Relaxed structures: CeNiSi

In CeNiSi, every Ce atom was replaced by Sm or Lu. Each began in the structure of CeNiSi, and the atoms and the lattice relaxed within its symmetry.

CeNiSi (I41md), relaxed in PBEsol:
{"group": "I4_1md", "cell": {"a": 3.955, "c": 13.938}, "sites": [["Ce", "4a", 0, 0, 0.0017], ["Ni", "4a", 0, 0, 0.5859], ["Si", "4a", 0, 0, 0.4194]]}

CeNiSi (I41md), relaxed in r2SCAN:
{"group": "I4_1md", "cell": {"a": 4.009, "c": 13.944}, "sites": [["Ce", "4a", 0, 0, 0.0008], ["Ni", "4a", 0, 0, 0.5871], ["Si", "4a", 0, 0, 0.4191]]}

CeNiSi (I41md), relaxed in HISS:
{"group": "I4_1md", "cell": {"a": 3.93, "c": 13.957}, "sites": [["Ce", "4a", 0, 0, 0.002], ["Ni", "4a", 0, 0, 0.5861], ["Si", "4a", 0, 0, 0.4188]]}

CeNiSi (I41md), relaxed in HSE06:
{"group": "I4_1md", "cell": {"a": 3.944, "c": 14.0}, "sites": [["Ce", "4a", 0, 0, 0.002], ["Ni", "4a", 0, 0, 0.586], ["Si", "4a", 0, 0, 0.4189]]}

SmNiSi (I41md), spin-polarized, relaxed in r2SCAN:
{"group": "I4_1md", "cell": {"a": 4.113, "c": 13.719}, "sites": [["Ni", "4a", 0, 0, 0.5877], ["Si", "4a", 0, 0, 0.4188], ["Sm", "4a", 0, 0, 0.0005]]}

SmNiSi (I41md), spin-polarized, relaxed in HISS:
{"group": "I4_1md", "cell": {"a": 4.047, "c": 13.711}, "sites": [["Ni", "4a", 0, 0, 0.5879], ["Si", "4a", 0, 0, 0.419], ["Sm", "4a", 0, 0, 0.0001]]}

LuNiSi (I41md), relaxed in r2SCAN:
{"group": "I4_1md", "cell": {"a": 3.908, "c": 13.383}, "sites": [["Lu", "4a", 0, 0, 0.0011], ["Ni", "4a", 0, 0, 0.5871], ["Si", "4a", 0, 0, 0.4189]]}

LuNiSi (I41md), relaxed in HISS:
{"group": "I4_1md", "cell": {"a": 3.928, "c": 13.305}, "sites": [["Lu", "4a", 0, 0, 0.0006], ["Ni", "4a", 0, 0, 0.5877], ["Si", "4a", 0, 0, 0.4187]]}

LuNiSi (I41md), relaxed in HSE06:
{"group": "I4_1md", "cell": {"a": 3.935, "c": 13.365}, "sites": [["Lu", "4a", 0, 0, 0.0007], ["Ni", "4a", 0, 0, 0.5876], ["Si", "4a", 0, 0, 0.4187]]}

LuNiSi (I41md), held on the lattice of CeNiSi, relaxed in PBEsol:
{"group": "I4_1md", "cell": {"a": 3.955, "c": 13.938}, "sites": [["Lu", "4a", 0, 0, 0.0018], ["Ni", "4a", 0, 0, 0.5858], ["Si", "4a", 0, 0, 0.4194]]}

LuNiSi (I41md), held on the lattice of CeNiSi, relaxed in r2SCAN:
{"group": "I4_1md", "cell": {"a": 4.009, "c": 13.944}, "sites": [["Lu", "4a", 0, 0, 0.0014], ["Ni", "4a", 0, 0, 0.5864], ["Si", "4a", 0, 0, 0.4191]]}

LuNiSi (I41md), held on the lattice of CeNiSi, relaxed in HISS:
{"group": "I4_1md", "cell": {"a": 3.932, "c": 13.949}, "sites": [["Lu", "4a", 0, 0, 0.0023], ["Ni", "4a", 0, 0, 0.5854], ["Si", "4a", 0, 0, 0.4194]]}
